Relaxed structures: Mg4Zn4S7Se

In Mg4Zn4S7Se, every Zn atom was replaced by Cd or Hg. Each began in the structure of Mg4Zn4S7Se, and the atoms and the lattice relaxed within its symmetry.

Mg4Cd4S7Se (P3m1), relaxed in PBEsol (VASP):
{"group": "P3m1", "cell": {"a": 4.092, "c": 26.599}, "sites": [["Cd", "1a", 0, 0, 0.2531], ["Cd", "1a", 0, 0, 0.5003], ["Cd", "1a", 0, 0, 0.7472], ["Cd", "1c", "2/3", "1/3", 0.875], ["Mg", "1a", 0, 0, 0.9968], ["Mg", "1b", "1/3", "2/3", 0.1283], ["Mg", "1b", "1/3", "2/3", 0.6226], ["Mg", "1c", "2/3", "1/3", 0.3754], ["S", "1a", 0, 0, 0.3482], ["S", "1a", 0, 0, 0.5954], ["S", "1a", 0, 0, 0.8421], ["S", "1b", "1/3", "2/3", 0.2202], ["S", "1b", "1/3", "2/3", 0.7146], ["S", "1c", "2/3", "1/3", 0.4674], ["S", "1c", "2/3", "1/3", 0.97], ["Se", "1a", 0, 0, 0.0935]]}

Mg4Cd4S7Se (P3m1), relaxed in r2SCAN (VASP):
{"group": "P3m1", "cell": {"a": 4.108, "c": 26.767}, "sites": [["Cd", "1a", 0, 0, 0.2528], ["Cd", "1a", 0, 0, 0.5002], ["Cd", "1a", 0, 0, 0.7472], ["Cd", "1c", "2/3", "1/3", 0.8758], ["Mg", "1a", 0, 0, 0.9978], ["Mg", "1b", "1/3", "2/3", 0.1278], ["Mg", "1b", "1/3", "2/3", 0.6226], ["Mg", "1c", "2/3", "1/3", 0.3752], ["S", "1a", 0, 0, 0.3481], ["S", "1a", 0, 0, 0.5955], ["S", "1a", 0, 0, 0.8423], ["S", "1b", "1/3", "2/3", 0.2192], ["S", "1b", "1/3", "2/3", 0.7139], ["S", "1c", "2/3", "1/3", 0.4666], ["S", "1c", "2/3", "1/3", 0.971], ["Se", "1a", 0, 0, 0.0939]]}

Mg4Hg4S7Se (P3m1), relaxed in PBEsol (VASP):
{"group": "P3m1", "cell": {"a": 4.115, "c": 26.675}, "sites": [["Hg", "1a", 0, 0, 0.2535], ["Hg", "1a", 0, 0, 0.5005], ["Hg", "1a", 0, 0, 0.7469], ["Hg", "1c", "2/3", "1/3", 0.876], ["Mg", "1a", 0, 0, 0.9971], ["Mg", "1b", "1/3", "2/3", 0.1277], ["Mg", "1b", "1/3", "2/3", 0.6216], ["Mg", "1c", "2/3", "1/3", 0.3746], ["S", "1a", 0, 0, 0.3489], ["S", "1a", 0, 0, 0.5959], ["S", "1a", 0, 0, 0.8421], ["S", "1b", "1/3", "2/3", 0.2197], ["S", "1b", "1/3", "2/3", 0.7137], ["S", "1c", "2/3", "1/3", 0.4666], ["S", "1c", "2/3", "1/3", 0.9715], ["Se", "1a", 0, 0, 0.0937]]}

Mg4Hg4S7Se (P3m1), relaxed in r2SCAN (VASP):
{"group": "P3m1", "cell": {"a": 4.127, "c": 26.886}, "sites": [["Hg", "1a", 0, 0, 0.2534], ["Hg", "1a", 0, 0, 0.5006], ["Hg", "1a", 0, 0, 0.7472], ["Hg", "1c", "2/3", "1/3", 0.877], ["Mg", "1a", 0, 0, 0.9981], ["Mg", "1b", "1/3", "2/3", 0.1273], ["Mg", "1b", "1/3", "2/3", 0.6216], ["Mg", "1c", "2/3", "1/3", 0.3745], ["S", "1a", 0, 0, 0.3488], ["S", "1a", 0, 0, 0.5959], ["S", "1a", 0, 0, 0.8423], ["S", "1b", "1/3", "2/3", 0.2184], ["S", "1b", "1/3", "2/3", 0.7129], ["S", "1c", "2/3", "1/3", 0.4657], ["S", "1c", "2/3", "1/3", 0.9725], ["Se", "1a", 0, 0, 0.0939]]}

Mg4Cd4S7Se (P3m1), held on the lattice of Mg4Zn4S7Se, relaxed in HSE06 (VASP):
{"group": "P3m1", "cell": {"a": 3.94, "c": 25.83}, "sites": [["Cd", "1a", 0, 0, 0.2534], ["Cd", "1a", 0, 0, 0.5006], ["Cd", "1a", 0, 0, 0.7475], ["Cd", "1c", "2/3", "1/3", 0.8771], ["Mg", "1a", 0, 0, 0.998], ["Mg", "1b", "1/3", "2/3", 0.1277], ["Mg", "1b", "1/3", "2/3", 0.622], ["Mg", "1c", "2/3", "1/3", 0.3747], ["S", "1a", 0, 0, 0.3484], ["S", "1a", 0, 0, 0.5956], ["S", "1a", 0, 0, 0.8423], ["S", "1b", "1/3", "2/3", 0.2186], ["S", "1b", "1/3", "2/3", 0.713], ["S", "1c", "2/3", "1/3", 0.4657], ["S", "1c", "2/3", "1/3", 0.9721], ["Se", "1a", 0, 0, 0.0933]]}

Mg4Cd4S7Se (P3m1), held on the lattice of Mg4Zn4S7Se, relaxed in PBEsol (VASP):
{"group": "P3m1", "cell": {"a": 3.906, "c": 25.716}, "sites": [["Cd", "1a", 0, 0, 0.254], ["Cd", "1a", 0, 0, 0.501], ["Cd", "1a", 0, 0, 0.7477], ["Cd", "1c", "2/3", "1/3", 0.8767], ["Mg", "1a", 0, 0, 0.9973], ["Mg", "1b", "1/3", "2/3", 0.1282], ["Mg", "1b", "1/3", "2/3", 0.6221], ["Mg", "1c", "2/3", "1/3", 0.375], ["S", "1a", 0, 0, 0.3484], ["S", "1a", 0, 0, 0.5955], ["S", "1a", 0, 0, 0.8419], ["S", "1b", "1/3", "2/3", 0.2191], ["S", "1b", "1/3", "2/3", 0.7132], ["S", "1c", "2/3", "1/3", 0.4661], ["S", "1c", "2/3", "1/3", 0.9711], ["Se", "1a", 0, 0, 0.0926]]}

Mg4Cd4S7Se (P3m1), held on the lattice of Mg4Zn4S7Se, relaxed in r2SCAN (VASP):
{"group": "P3m1", "cell": {"a": 3.922, "c": 25.752}, "sites": [["Cd", "1a", 0, 0, 0.2536], ["Cd", "1a", 0, 0, 0.5009], ["Cd", "1a", 0, 0, 0.7477], ["Cd", "1c", "2/3", "1/3", 0.8774], ["Mg", "1a", 0, 0, 0.998], ["Mg", "1b", "1/3", "2/3", 0.1276], ["Mg", "1b", "1/3", "2/3", 0.6219], ["Mg", "1c", "2/3", "1/3", 0.3747], ["S", "1a", 0, 0, 0.3485], ["S", "1a", 0, 0, 0.5958], ["S", "1a", 0, 0, 0.8423], ["S", "1b", "1/3", "2/3", 0.2183], ["S", "1b", "1/3", "2/3", 0.7127], ["S", "1c", "2/3", "1/3", 0.4655], ["S", "1c", "2/3", "1/3", 0.9722], ["Se", "1a", 0, 0, 0.0931]]}
